Crystal record: TiP2O6F2 (P-3)

The starting structure is a calculated one from the Open Quantum Materials Database.

Method
We optimised the atoms and lattice with plane-wave HSE06+D3 in VASP, keeping the symmetry. We then ran local-orbital LDA+U (SIESTA; U = 3.5 eV on Ti 3d) on the result. For comparison we relaxed it with r2SCAN+D3(BJ) (VASP).

Computing times, on virtual CPUs of a shared AMD EPYC server
Method | k-points | One run
HSE06+D3 (VASP) | 4×4×3 | not given
r2SCAN+D3(BJ) (VASP) | 6×6×4 | not given
LDA+U (SIESTA) | 6×6×4 | 76 s on 2 CPUs
rSCAN (VASP) | 6×6×4 | not given
CAM-B3LYP (VASP) | 3×3×2 | not given
HSE06+BSE (VASP) | 5×5×4 | not given
One run is the wall time to compute the 11-atom cell from scratch, at fixed geometry with those k-points, plus any analysis of its bands, orbitals and charges, which differs between methods. Semilocal runs correct the energies, forces and stresses of HSE06+D3 (VASP) for a coarse k-mesh, and a single run's time leaves them out. The time of a method with +BSE in its name includes its semilocal bands and screening, but not the run whose gap it borrows.

The formation energy's elemental references include orthorhombic P. HSE06+D3 (VASP): In tests on layered crystals, this functional mostly had a layer's own lattice within 1%, but put the layers 2 to 3% too far apart. The HSE06+D3 k-mesh is coarse, which can put its gap about 0.05 eV off. A review of the runs doubts the band gap from CAM-B3LYP (VASP), as the step to a band edge, which was taken from another method's bands, may not hold here.

Properties
Property | HSE06+D3 | r2SCAN+D3(BJ) | LDA+U
Band gap (eV) | 4.69 | 3.60 | 3.26
Formation energy (eV/atom) | n/a | −2.849 | n/a
Volume per atom (Å³) | 13.06 | 12.71 | n/a

In HSE06+D3 the valence edge is mainly O p; the conduction edge is mainly Ti d. CAM-B3LYP typically makes a semiconductor's gap 2.5 eV too wide. The hybrid CAM-B3LYP in the program VASP disagrees on the band gap, giving 7.88 eV. TASK in the program GPAW has no result, as it didn't converge within the allowed steps. Excitons were added by the Bethe-Salpeter equation (HSE06+BSE, in VASP), on PBEsol bands moved rigidly to the gap of HSE06+D3. In tests, such excitons' binding energies lay up to 35% above those of published calculations. The ions are held still. In a polar crystal their screening weakens the real binding, at times severalfold if it is well under 1 eV. The equation's k-mesh and limited bands can put its refractive index 5% off, or 10% near the absorption edge. HSE06's gap is often 1 to 3 eV too narrow in a wide-gap crystal, and about 1 eV in a thin film, which puts the excitons too low by as much, and an index up to 15% too high. In HSE06+BSE, the lowest direct exciton's binding energy is 1.46 eV, the lowest bright exciton's energy is 3.57 eV and the mean refractive index at 589 nm is 1.91. The binding energy counts from the smallest direct gap, and that exciton is dark or weak.

Stability
At 0 K, the machine-learned potential SevenNet-0+D3(BJ) finds no imaginary vibration in a supercell of 44 atoms.

Structure
The crystal is trigonal (P-3). Its primitive cell in extended XYZ format, in Å:
11
Lattice="5.1259 0 0 -2.563 4.4392 0 0 0 6.315" pbc="T T T"
O -0.298 1.542 1.112
O 2.86 2.897 5.203
O 1.376 3.41 1.112
O 1.187 1.029 5.203
O -1.078 3.926 1.112
O 3.641 0.514 5.203
F 0 2.959 3.055
F 2.563 1.48 3.26
P 0 2.959 1.516
P 2.563 1.48 4.799
Ti 0 0 0

Ti has 6 O at 1.92 Å; P has 1 F at 1.54 and 3 O at 1.50 Å.